Relaxed structures: WMo2N3

Biaxial strain was applied to WMo2N3 in the (001) plane. Positive strain is tensile. Indices refer to the conventional cell of the ordered crystal (C2/m). On the hexagonal axes of the simpler crystal in which Mo and W aren't told apart, (001) is of the type {0001}. The atoms and the rest of the lattice relaxed, so that the only stress is the imposed one.

WMo2N3 (C2/m), +1% biaxial strain in the (001) plane, relaxed in PBEsol (VASP):
{"group": "C2/m", "cell": {"a": 14.874, "b": 2.857, "c": 5.647, "beta": 90.03}, "sites": [["Mo", "2a", 0, 0, 0], ["Mo", "2c", 0, 0, 0.5], ["Mo", "4i", 0.1666, 0.5, 0.9998], ["N", "4i", 0.0563, 0.5, 0.2498], ["N", "4i", 0.1117, 0, 0.7497], ["N", "4i", 0.2223, 0, 0.2531], ["W", "4i", 0.1659, 0.5, 0.4999]]}

WMo2N3 (C2/m), +2% biaxial strain in the (001) plane, relaxed in PBEsol (VASP):
{"group": "C2/m", "cell": {"a": 15.021, "b": 2.885, "c": 5.614, "beta": 90.03}, "sites": [["Mo", "2a", 0, 0, 0], ["Mo", "2c", 0, 0, 0.5], ["Mo", "4i", 0.1666, 0.5, 0.9998], ["N", "4i", 0.0564, 0.5, 0.2498], ["N", "4i", 0.1118, 0, 0.7496], ["N", "4i", 0.2223, 0, 0.2537], ["W", "4i", 0.1658, 0.5, 0.4998]]}

WMo2N3 (C2/m), +3% biaxial strain in the (001) plane, relaxed in PBEsol (VASP):
{"group": "C2/m", "cell": {"a": 15.169, "b": 2.913, "c": 5.58, "beta": 90.03}, "sites": [["Mo", "2a", 0, 0, 0], ["Mo", "2c", 0, 0, 0.5], ["Mo", "4i", 0.1667, 0.5, 0.9997], ["N", "4i", 0.0564, 0.5, 0.2499], ["N", "4i", 0.1119, 0, 0.7493], ["N", "4i", 0.2223, 0, 0.2542], ["W", "4i", 0.1658, 0.5, 0.4998]]}

WMo2N3 (C2/m), +3% biaxial strain in the (001) plane, other dimensions held, relaxed in PBEsol (VASP):
{"group": "C2/m", "cell": {"a": 15.169, "b": 2.913, "c": 5.68, "beta": 90.02}, "sites": [["Mo", "2a", 0, 0, 0], ["Mo", "2c", 0, 0, 0.5], ["Mo", "4i", 0.1666, 0.5, 0.9996], ["N", "4i", 0.0565, 0.5, 0.2499], ["N", "4i", 0.1119, 0, 0.7493], ["N", "4i", 0.2223, 0, 0.2549], ["W", "4i", 0.1657, 0.5, 0.4996]]}
